Relaxed structures: Pd2Ni2GeSi3

Biaxial strain was applied to Pd2Ni2GeSi3 in the (001) plane. Positive strain is tensile. Indices refer to the conventional cell of the ordered crystal (Pm). The atoms and the rest of the lattice relaxed, so that the only stress is the imposed one.

Pd2Ni2GeSi3 (Pm), relaxed in PBEsol (VASP):
{"group": "Pm", "cell": {"a": 5.408, "b": 3.407, "c": 5.886, "beta": 90.48}, "sites": [["Ge", "1b", 0.7949, 0.5, 0.4206], ["Ni", "1a", 0.4999, 0, 0.3062], ["Ni", "1b", 0.4883, 0.5, 0.6962], ["Pd", "1a", 0.012, 0, 0.1882], ["Pd", "1b", 0.998, 0.5, 0.8083], ["Si", "1a", 0.2051, 0, 0.5799], ["Si", "1a", 0.664, 0, 0.9213], ["Si", "1b", 0.3379, 0.5, 0.0792]]}

Pd2Ni2GeSi3 (Pm), -0.75% biaxial strain in the (001) plane, relaxed in PBEsol (VASP):
{"group": "Pm", "cell": {"a": 5.368, "b": 3.381, "c": 5.939, "beta": 90.47}, "sites": [["Ge", "1b", 0.7954, 0.5, 0.4228], ["Ni", "1a", 0.5002, 0, 0.305], ["Ni", "1b", 0.4883, 0.5, 0.697], ["Pd", "1a", 0.0116, 0, 0.1883], ["Pd", "1b", 0.9976, 0.5, 0.8084], ["Si", "1a", 0.2052, 0, 0.5781], ["Si", "1a", 0.6639, 0, 0.9225], ["Si", "1b", 0.3378, 0.5, 0.0778]]}

Pd2Ni2GeSi3 (Pm), +0.75% biaxial strain in the (001) plane, relaxed in PBEsol (VASP):
{"group": "Pm", "cell": {"a": 5.449, "b": 3.432, "c": 5.837, "beta": 90.49}, "sites": [["Ge", "1b", 0.7941, 0.5, 0.4184], ["Ni", "1a", 0.4996, 0, 0.307], ["Ni", "1b", 0.4882, 0.5, 0.6956], ["Pd", "1a", 0.0123, 0, 0.1883], ["Pd", "1b", 0.9985, 0.5, 0.8081], ["Si", "1a", 0.2054, 0, 0.5818], ["Si", "1a", 0.6641, 0, 0.9201], ["Si", "1b", 0.3378, 0.5, 0.0806]]}

Pd2Ni2GeSi3 (Pm), +1.5% biaxial strain in the (001) plane, relaxed in PBEsol (VASP):
{"group": "Pm", "cell": {"a": 5.489, "b": 3.458, "c": 5.789, "beta": 90.5}, "sites": [["Ge", "1b", 0.7931, 0.5, 0.4161], ["Ni", "1a", 0.4993, 0, 0.3077], ["Ni", "1b", 0.4882, 0.5, 0.6952], ["Pd", "1a", 0.0124, 0, 0.1884], ["Pd", "1b", 0.9991, 0.5, 0.8078], ["Si", "1a", 0.2059, 0, 0.5839], ["Si", "1a", 0.6643, 0, 0.9189], ["Si", "1b", 0.3377, 0.5, 0.0821]]}

Pd2Ni2GeSi3 (Pm), +1.5% biaxial strain in the (001) plane, other dimensions held, relaxed in PBEsol (VASP):
{"group": "Pm", "cell": {"a": 5.489, "b": 3.458, "c": 5.886, "beta": 90.49}, "sites": [["Ge", "1b", 0.7929, 0.5, 0.4186], ["Ni", "1a", 0.4984, 0, 0.3055], ["Ni", "1b", 0.4892, 0.5, 0.6972], ["Pd", "1a", 0.0112, 0, 0.1888], ["Pd", "1b", 0.9999, 0.5, 0.8074], ["Si", "1a", 0.2066, 0, 0.5817], ["Si", "1a", 0.6653, 0, 0.9206], ["Si", "1b", 0.3364, 0.5, 0.0803]]}
